InHgO (Cmme)

This crystal was built from InCuO (Cmme; itself made from Cu2O by substitution) by replacing Cu by Hg.

GPAW relaxed the cell in PBE, with GPAW's PBE PAW data sets, plane waves to 800 eV, Gaussian smearing of 0.1 eV.

Computing times, on virtual CPUs of a shared server
Method | k-points | One run
PBE (GPAW) | 8×8×9 | 3.1 min on 8 CPUs
r2SCAN (VASP) | 8×8×9 | not given
One run is the wall time to compute the 6-atom cell from scratch, at fixed geometry with those k-points, plus any analysis of its bands, orbitals and charges, which differs between methods.

The cell's proportions changed by 90% as it relaxed. A machine-learned potential finds that this structure, once disturbed, distorts and gains at least 280 meV per atom. The density of states is a broadened average over interpolated bands, and can be 20% or more from the value at the Fermi level itself.

Property | PBE
Formation energy (eV/atom) | −0.128
Volume per atom (Å³) | 23.66
Density of states within 0.4 eV of E_F (states/eV per atom) | 0.41

It has no band gap in PBE. The machine-learned potential MACE-MPA-0 has no result, as it relaxes the crystal to another structure.

{"space_group": "Cmme (No. 67)", "abc_angstrom": [6.392, 6.828, 6.504], "angles": [90, 90, 90], "sites": [["O", "4g", 0, 0.75, 0.1878], ["Hg", "4c", 0, 0, 0], ["In", "4f", 0.25, 0.25, 0.5]]}